Relaxed structures: W3MoO12

A uniaxial stress strained W3MoO12 along [010]. Positive strain is tensile. Indices refer to the conventional cell of the ordered crystal (Pmm2). On the tetragonal axes of the simpler crystal in which Mo and W aren't told apart, [010] is of the type <100>. The atoms and the rest of the lattice relaxed, so that the only stress is the imposed one.

W3MoO12 (Pmm2), relaxed in PBE (VASP):
{"group": "Pmm2", "cell": {"a": 5.348, "b": 10.701, "c": 4.02}, "sites": [["Mo", "1c", 0.5, 0, 0.9251], ["O", "1c", 0.5, 0, 0.498], ["O", "1d", 0.5, 0.5, 0.4948], ["O", "2g", 0, 0.249, 0.5066], ["O", "4i", 0.2499, 0.3747, 0.0006], ["O", "4i", 0.2509, 0.1243, 0.9995], ["W", "1d", 0.5, 0.5, 0.9338], ["W", "2g", 0, 0.2492, 0.0674]]}

W3MoO12 (Pmm2), +0.8% uniaxial strain along [010], relaxed in PBE (VASP):
{"group": "Pmm2", "cell": {"a": 5.327, "b": 10.786, "c": 4.01}, "sites": [["Mo", "1c", 0.5, 0, 0.9267], ["O", "1c", 0.5, 0, 0.4983], ["O", "1d", 0.5, 0.5, 0.4951], ["O", "2g", 0, 0.249, 0.5063], ["O", "4i", 0.2499, 0.3747, 0.0006], ["O", "4i", 0.2508, 0.1243, 0.9995], ["W", "1d", 0.5, 0.5, 0.9356], ["W", "2g", 0, 0.2492, 0.0657]]}

W3MoO12 (Pmm2), +1.6% uniaxial strain along [010], relaxed in PBE (VASP):
{"group": "Pmm2", "cell": {"a": 5.306, "b": 10.872, "c": 4.002}, "sites": [["Mo", "1c", 0.5, 0, 0.9282], ["O", "1c", 0.5, 0, 0.4987], ["O", "1d", 0.5, 0.5, 0.4955], ["O", "2g", 0, 0.2491, 0.5059], ["O", "4i", 0.25, 0.3747, 0.0006], ["O", "4i", 0.2508, 0.1243, 0.9996], ["W", "1d", 0.5, 0.5, 0.9373], ["W", "2g", 0, 0.2493, 0.0639]]}

W3MoO12 (Pmm2), +2.4% uniaxial strain along [010], relaxed in PBE (VASP):
{"group": "Pmm2", "cell": {"a": 5.285, "b": 10.958, "c": 3.993}, "sites": [["Mo", "1c", 0.5, 0, 0.9298], ["O", "1c", 0.5, 0, 0.4992], ["O", "1d", 0.5, 0.5, 0.4959], ["O", "2g", 0, 0.2492, 0.5055], ["O", "4i", 0.25, 0.3747, 0.0006], ["O", "4i", 0.2507, 0.1243, 0.9996], ["W", "1d", 0.5, 0.5, 0.9391], ["W", "2g", 0, 0.2493, 0.0622]]}

W3MoO12 (Pmm2), +2.4% uniaxial strain along [010], other dimensions held, relaxed in PBE (VASP):
{"group": "Pmm2", "cell": {"a": 5.348, "b": 10.958, "c": 4.02}, "sites": [["Mo", "1c", 0.5, 0, 0.9316], ["O", "1c", 0.5, 0, 0.5041], ["O", "1d", 0.5, 0.5, 0.5], ["O", "2g", 0, 0.2493, 0.5011], ["O", "4i", 0.25, 0.3748, 0.0004], ["O", "4i", 0.2506, 0.1244, 0.9996], ["W", "1d", 0.5, 0.5, 0.9399], ["W", "2g", 0, 0.2494, 0.0611]]}
